Monoclinic TaSnSe4 from first principles

The starting structure is that of SnSe2 (P-3m1), with half of the Sn replaced by Ta in one ordered arrangement.

Method
Structure relaxed by PBE+D3(BJ) in a DFT program.

Computing times, on virtual CPUs of a shared Intel Xeon (Granite Rapids) server
Method | k-points | One run
PBE+D3(BJ) | 7×11×6 | 2 min on 4 CPUs
r2SCAN+rVV10 | 7×11×6 | 4.1 min on 1 CPU
One run is the wall time to compute the 6-atom cell from scratch, at fixed geometry with those k-points, plus any analysis of its bands, orbitals and charges, which differs between methods.

The density of states is a broadened average over interpolated bands, and can be 20% or more from the value at the Fermi level itself.

Structure
The crystal is monoclinic (P2/m). Its primitive cell in POSCAR format:
TaSnSe4
1.0
5.9076 0 -0.0712
0 3.63 0
-0.07 0 6.7732
Se Sn Ta
4 1 1
Direct
0.2619 0.5 0.8493
0.7344 0 0.6915
0.2656 0 0.3085
0.7381 0.5 0.1507
0 0.5 0.5
0 0 0

Properties
Property | PBE+D3(BJ)
Formation energy (eV/atom) | −0.543
Volume per atom (Å³) | 24.21
Density of states at E_F (states/eV per atom) | 0.49

It has no band gap in PBE+D3(BJ), and the states at the Fermi level are mainly Se p and Ta d.